Relaxed structures: Hf3Cu2

In Hf3Cu2 at 4 GPa, every Hf atom was replaced by Al, V, Cr or Nb. Each began in the structure of Hf3Cu2, and the atoms and the lattice relaxed at 4 GPa within its symmetry.

Hf3Cu2 (I4/mmm), at 4 GPa, relaxed in r2SCAN+rVV10:
{"group": "I4/mmm", "cell": {"a": 3.185, "c": 16.824}, "sites": [["Cu", "4e", 0, 0, 0.2143], ["Hf", "2a", 0, 0, 0], ["Hf", "4e", 0, 0, 0.3771]]}

Hf3Cu2 (I4/mmm), at 4 GPa, relaxed in HISS:
{"group": "I4/mmm", "cell": {"a": 3.231, "c": 16.916}, "sites": [["Cu", "4e", 0, 0, 0.2142], ["Hf", "2a", 0, 0, 0], ["Hf", "4e", 0, 0, 0.3766]]}

Al3Cu2 (I4/mmm), at 4 GPa, relaxed in r2SCAN:
{"group": "I4/mmm", "cell": {"a": 2.717, "c": 18.258}, "sites": [["Al", "2a", 0, 0, 0], ["Al", "4e", 0, 0, 0.3846], ["Cu", "4e", 0, 0, 0.2052]]}

Al3Cu2 (I4/mmm), at 4 GPa, relaxed in PBEsol:
{"group": "I4/mmm", "cell": {"a": 2.718, "c": 18.282}, "sites": [["Al", "2a", 0, 0, 0], ["Al", "4e", 0, 0, 0.3835], ["Cu", "4e", 0, 0, 0.2056]]}

Al3Cu2 (I4/mmm), at 4 GPa, relaxed in r2SCAN+rVV10:
{"group": "I4/mmm", "cell": {"a": 2.713, "c": 18.205}, "sites": [["Al", "2a", 0, 0, 0], ["Al", "4e", 0, 0, 0.3844], ["Cu", "4e", 0, 0, 0.2054]]}

Al3Cu2 (I4/mmm), at 4 GPa, relaxed in HISS:
{"group": "I4/mmm", "cell": {"a": 2.736, "c": 18.303}, "sites": [["Al", "2a", 0, 0, 0], ["Al", "4e", 0, 0, 0.386], ["Cu", "4e", 0, 0, 0.2046]]}

Al3Cu2 (I4/mmm), at 4 GPa, relaxed in HSE06:
{"group": "I4/mmm", "cell": {"a": 2.742, "c": 18.353}, "sites": [["Al", "2a", 0, 0, 0], ["Al", "4e", 0, 0, 0.3859], ["Cu", "4e", 0, 0, 0.2047]]}

V3Cu2 (I4/mmm), at 4 GPa, relaxed in r2SCAN:
{"group": "I4/mmm", "cell": {"a": 2.991, "c": 13.743}, "sites": [["Cu", "4e", 0, 0, 0.2041], ["V", "2a", 0, 0, 0], ["V", "4e", 0, 0, 0.3996]]}

V3Cu2 (I4/mmm), at 4 GPa, relaxed in PBEsol:
{"group": "I4/mmm", "cell": {"a": 2.975, "c": 13.655}, "sites": [["Cu", "4e", 0, 0, 0.204], ["V", "2a", 0, 0, 0], ["V", "4e", 0, 0, 0.4]]}

V3Cu2 (I4/mmm), at 4 GPa, relaxed in r2SCAN+rVV10:
{"group": "I4/mmm", "cell": {"a": 2.982, "c": 13.703}, "sites": [["Cu", "4e", 0, 0, 0.2042], ["V", "2a", 0, 0, 0], ["V", "4e", 0, 0, 0.3994]]}

V3Cu2 (I4/mmm), at 4 GPa, relaxed in HISS:
{"group": "I4/mmm", "cell": {"a": 2.982, "c": 13.677}, "sites": [["Cu", "4e", 0, 0, 0.2036], ["V", "2a", 0, 0, 0], ["V", "4e", 0, 0, 0.4025]]}

V3Cu2 (I4/mmm), at 4 GPa, relaxed in HSE06:
{"group": "I4/mmm", "cell": {"a": 2.993, "c": 13.721}, "sites": [["Cu", "4e", 0, 0, 0.2037], ["V", "2a", 0, 0, 0], ["V", "4e", 0, 0, 0.4019]]}

Cr3Cu2 (I4/mmm), at 4 GPa, spin-polarized, relaxed in r2SCAN (doubtful):
{"group": "I4/mmm", "cell": {"a": 2.977, "c": 13.993}, "sites": [["Cr", "2a", 0, 0, 0], ["Cr", "4e", 0, 0, 0.3979], ["Cu", "4e", 0, 0, 0.2051]]}

Cr3Cu2 (I4/mmm), at 4 GPa, spin-polarized, relaxed in PBEsol (doubtful):
{"group": "I4/mmm", "cell": {"a": 2.866, "c": 13.642}, "sites": [["Cr", "2a", 0, 0, 0], ["Cr", "4e", 0, 0, 0.4047], ["Cu", "4e", 0, 0, 0.2018]]}

Cr3Cu2 (I4/mmm), at 4 GPa, spin-polarized, relaxed in r2SCAN+rVV10 (doubtful):
{"group": "I4/mmm", "cell": {"a": 2.965, "c": 13.924}, "sites": [["Cr", "2a", 0, 0, 0], ["Cr", "4e", 0, 0, 0.3979], ["Cu", "4e", 0, 0, 0.205]]}

Nb3Cu2 (I4/mmm), at 4 GPa, relaxed in r2SCAN:
{"group": "I4/mmm", "cell": {"a": 3.26, "c": 14.397}, "sites": [["Cu", "4e", 0, 0, 0.2082], ["Nb", "2a", 0, 0, 0], ["Nb", "4e", 0, 0, 0.3923]]}

Nb3Cu2 (I4/mmm), at 4 GPa, relaxed in PBEsol:
{"group": "I4/mmm", "cell": {"a": 3.236, "c": 14.3}, "sites": [["Cu", "4e", 0, 0, 0.2081], ["Nb", "2a", 0, 0, 0], ["Nb", "4e", 0, 0, 0.3926]]}

Nb3Cu2 (I4/mmm), at 4 GPa, relaxed in r2SCAN+rVV10:
{"group": "I4/mmm", "cell": {"a": 3.249, "c": 14.363}, "sites": [["Cu", "4e", 0, 0, 0.2083], ["Nb", "2a", 0, 0, 0], ["Nb", "4e", 0, 0, 0.3921]]}

Nb3Cu2 (I4/mmm), at 4 GPa, relaxed in HISS:
{"group": "I4/mmm", "cell": {"a": 3.261, "c": 14.386}, "sites": [["Cu", "4e", 0, 0, 0.208], ["Nb", "2a", 0, 0, 0], ["Nb", "4e", 0, 0, 0.3936]]}

Nb3Cu2 (I4/mmm), at 4 GPa, relaxed in HSE06:
{"group": "I4/mmm", "cell": {"a": 3.267, "c": 14.366}, "sites": [["Cu", "4e", 0, 0, 0.2079], ["Nb", "2a", 0, 0, 0], ["Nb", "4e", 0, 0, 0.3943]]}
